Relaxed structures: Ir2CuZn

One point defect at a time was put into Ir2CuZn: Cu vacancy; Zn-on-Ir antisite (next to 8 Ir and 4 Zn); Zn-on-Ir antisite (next to 4 Cu and 8 Ir). The perfect cell has 32 atoms. Its lattice was held, and the atoms relaxed.

A neutral Cu vacancy in Ir2CuZn (P4mm), 32-atom cell, relaxed in r2SCAN (VASP):
{"group": "I4mm", "cell": {"a": 7.714, "c": 14.516}, "sites": [["Cu", "2a", 0, 0, 0.752], ["Cu", "4b", 0, 0.5, 0.2509], ["Cu", "8c", 0.2479, 0.2479, 0.7513], ["Ir", "2a", 0, 0, 0.0017], ["Ir", "2a", 0, 0, 0.4962], ["Ir", "4b", 0, 0.5, 0.0021], ["Ir", "8c", 0.2495, 0.2495, 0.9991], ["Ir", "8d", 0, 0.2476, 0.1274], ["Ir", "8d", 0, 0.2482, 0.625], ["Zn", "8d", 0, 0.2486, 0.3676], ["Zn", "8d", 0, 0.2509, 0.871]]}

A neutral Cu vacancy in Ir2CuZn (P4mm), 32-atom cell, relaxed in PBEsol (VASP):
{"group": "I4mm", "cell": {"a": 7.666, "c": 14.5}, "sites": [["Cu", "2a", 0, 0, 0.752], ["Cu", "4b", 0, 0.5, 0.251], ["Cu", "8c", 0.2478, 0.2478, 0.7512], ["Ir", "2a", 0, 0, 0.002], ["Ir", "2a", 0, 0, 0.4968], ["Ir", "4b", 0, 0.5, 0.0021], ["Ir", "8c", 0.2496, 0.2496, 0.9994], ["Ir", "8d", 0, 0.2477, 0.1274], ["Ir", "8d", 0, 0.2484, 0.625], ["Zn", "8d", 0, 0.2481, 0.3673], ["Zn", "8d", 0, 0.251, 0.8709]]}

A neutral Zn-on-Ir antisite (next to 8 Ir and 4 Zn) in Ir2CuZn (P4mm), 32-atom cell, relaxed in r2SCAN (VASP):
{"group": "I4mm", "cell": {"a": 7.714, "c": 14.516}, "sites": [["Cu", "2a", 0, 0, 0.2511], ["Cu", "2a", 0, 0, 0.7529], ["Cu", "4b", 0, 0.5, 0.25], ["Cu", "8c", 0.249, 0.249, 0.7517], ["Ir", "2a", 0, 0, 0.4977], ["Ir", "4b", 0, 0.5, 0.0016], ["Ir", "8c", 0.2494, 0.2494, 0.4985], ["Ir", "8d", 0, 0.2474, 0.6255], ["Ir", "8d", 0, 0.2507, 0.1264], ["Zn", "2a", 0, 0, 0.0003], ["Zn", "8d", 0, 0.2505, 0.8706], ["Zn", "8d", 0, 0.2524, 0.3692]]}

A neutral Zn-on-Ir antisite (next to 8 Ir and 4 Zn) in Ir2CuZn (P4mm), 32-atom cell, relaxed in PBEsol (VASP):
{"group": "I4mm", "cell": {"a": 7.666, "c": 14.5}, "sites": [["Cu", "2a", 0, 0, 0.2511], ["Cu", "2a", 0, 0, 0.7527], ["Cu", "4b", 0, 0.5, 0.2499], ["Cu", "8c", 0.249, 0.249, 0.7517], ["Ir", "2a", 0, 0, 0.4983], ["Ir", "4b", 0, 0.5, 0.0016], ["Ir", "8c", 0.2493, 0.2493, 0.4988], ["Ir", "8d", 0, 0.2477, 0.6255], ["Ir", "8d", 0, 0.2505, 0.1263], ["Zn", "2a", 0, 0, 0.9997], ["Zn", "8d", 0, 0.2508, 0.8704], ["Zn", "8d", 0, 0.2522, 0.3692]]}

A neutral Zn-on-Ir antisite (next to 4 Cu and 8 Ir) in Ir2CuZn (P4mm), 32-atom cell, relaxed in r2SCAN (VASP):
{"group": "I4mm", "cell": {"a": 7.714, "c": 14.516}, "sites": [["Cu", "8d", 0, 0.2512, 0.2501], ["Cu", "8d", 0, 0.2515, 0.7522], ["Ir", "2a", 0, 0, 0.6272], ["Ir", "4b", 0, 0.5, 0.1237], ["Ir", "8c", 0.2487, 0.2487, 0.6252], ["Ir", "8d", 0, 0.2474, 0.4988], ["Ir", "8d", 0, 0.2499, 0.9994], ["Zn", "2a", 0, 0, 0.1315], ["Zn", "2a", 0, 0, 0.3685], ["Zn", "2a", 0, 0, 0.8708], ["Zn", "4b", 0, 0.5, 0.3728], ["Zn", "8c", 0.2492, 0.2492, 0.3698]]}

A neutral Zn-on-Ir antisite (next to 4 Cu and 8 Ir) in Ir2CuZn (P4mm), 32-atom cell, relaxed in PBEsol (VASP):
{"group": "I4mm", "cell": {"a": 7.666, "c": 14.5}, "sites": [["Cu", "8d", 0, 0.2515, 0.752], ["Cu", "8d", 0, 0.2519, 0.2501], ["Ir", "2a", 0, 0, 0.6269], ["Ir", "4b", 0, 0.5, 0.1237], ["Ir", "8c", 0.2486, 0.2486, 0.6251], ["Ir", "8d", 0, 0.2476, 0.4989], ["Ir", "8d", 0, 0.2496, 0.9997], ["Zn", "2a", 0, 0, 0.1322], ["Zn", "2a", 0, 0, 0.3682], ["Zn", "2a", 0, 0, 0.8705], ["Zn", "4b", 0, 0.5, 0.3728], ["Zn", "8c", 0.2492, 0.2492, 0.3696]]}
